Relaxed structures: PdAuAgCu

Films of PdAuAgCu with (110) faces were cut to different thicknesses. Each has the bulk's composition, and bare surfaces. The in-plane lattice was held at the bulk's, and all atoms relaxed.

PdAuAgCu (P4mm), relaxed in PBEsol (VASP):
{"group": "P4mm", "cell": {"a": 2.858, "c": 7.267}, "sites": [["Ag", "1b", 0.5, 0.5, 0.7342], ["Au", "1a", 0, 0, 0.4526], ["Cu", "1b", 0.5, 0.5, 0.2176], ["Pd", "1a", 0, 0, 0.9993]]}

The (110) surface of PdAuAgCu (P4mm), 4.0 Å film, relaxed in r2SCAN (VASP):
8
Lattice="7.2855 0 0 0 4.0994 0 0 0 15.0205" pbc="T T F"
Au 4.034 2.05 6.449
Ag 1.968 0 6.512
Cu 5.664 0 6.529
Pd 7.249 2.05 6.539
Pd 7.249 0 8.481
Ag 1.968 2.05 8.508
Cu 5.664 2.05 8.491
Au 4.034 0 8.571

The (110) surface of PdAuAgCu (P4mm), 4.0 Å film, relaxed in PBEsol (VASP):
8
Lattice="7.2683 0 0 0 4.0418 0 0 0 15.0205" pbc="T T F"
Ag 1.964 0 6.513
Cu 5.653 0 6.538
Au 3.998 2.021 6.487
Pd 7.255 2.021 6.561
Au 3.998 0 8.534
Pd 7.255 0 8.46
Ag 1.964 2.021 8.508
Cu 5.653 2.021 8.483

The (110) surface of PdAuAgCu (P4mm), 6.1 Å film, relaxed in r2SCAN (VASP):
12
Lattice="7.2855 0 0 0 4.0994 0 0 0 17.0409" pbc="T T F"
Ag 1.948 0 6.419
Au 4.056 2.05 6.481
Pd 7.234 2.05 6.506
Cu 5.681 0 6.574
Pd 0.056 0 8.52
Au 3.923 0 8.52
Ag 1.925 2.05 8.52
Cu 5.715 2.05 8.52
Cu 5.681 0 10.467
Pd 7.234 2.05 10.535
Ag 1.948 0 10.622
Au 4.056 2.05 10.559

The (110) surface of PdAuAgCu (P4mm), 6.1 Å film, relaxed in PBEsol (VASP):
12
Lattice="7.2683 0 0 0 4.0418 0 0 0 17.0409" pbc="T T F"
Ag 1.951 0 6.45
Au 4.02 2.021 6.509
Pd 7.239 2.021 6.541
Cu 5.664 0 6.601
Pd 0.066 0 8.52
Au 3.905 0 8.52
Ag 1.929 2.021 8.52
Cu 5.693 2.021 8.52
Cu 5.664 0 10.44
Au 4.02 2.021 10.532
Pd 7.239 2.021 10.5
Ag 1.951 0 10.591

The (110) surface of PdAuAgCu (P4mm), 8.1 Å film, relaxed in r2SCAN (VASP):
16
Lattice="7.2855 0 0 0 4.0994 0 0 0 19.0614" pbc="T T F"
Ag 1.953 0 6.412
Au 4.067 2.05 6.481
Pd 7.217 2.05 6.521
Cu 5.68 0 6.57
Ag 1.935 2.05 8.45
Pd 0.04 0 8.507
Au 3.947 0 8.519
Cu 5.705 2.05 8.556
Cu 5.705 0 10.505
Au 3.947 2.05 10.542
Ag 1.935 0 10.612
Pd 0.04 2.05 10.554
Pd 7.217 0 12.54
Cu 5.68 2.05 12.492
Au 4.067 0 12.58
Ag 1.953 2.05 12.649

The (110) surface of PdAuAgCu (P4mm), 8.1 Å film, relaxed in PBEsol (VASP):
16
Lattice="7.2683 0 0 0 4.0418 0 0 0 19.0614" pbc="T T F"
Ag 1.953 0 6.455
Au 4.033 2.021 6.524
Cu 5.666 0 6.599
Pd 7.221 2.021 6.566
Pd 0.05 0 8.518
Au 3.928 0 8.526
Ag 1.936 2.021 8.472
Cu 5.686 2.021 8.567
Cu 5.686 0 10.494
Pd 0.05 2.021 10.543
Au 3.928 2.021 10.535
Ag 1.936 0 10.59
Au 4.033 0 12.537
Pd 7.221 0 12.495
Cu 5.666 2.021 12.463
Ag 1.953 2.021 12.607
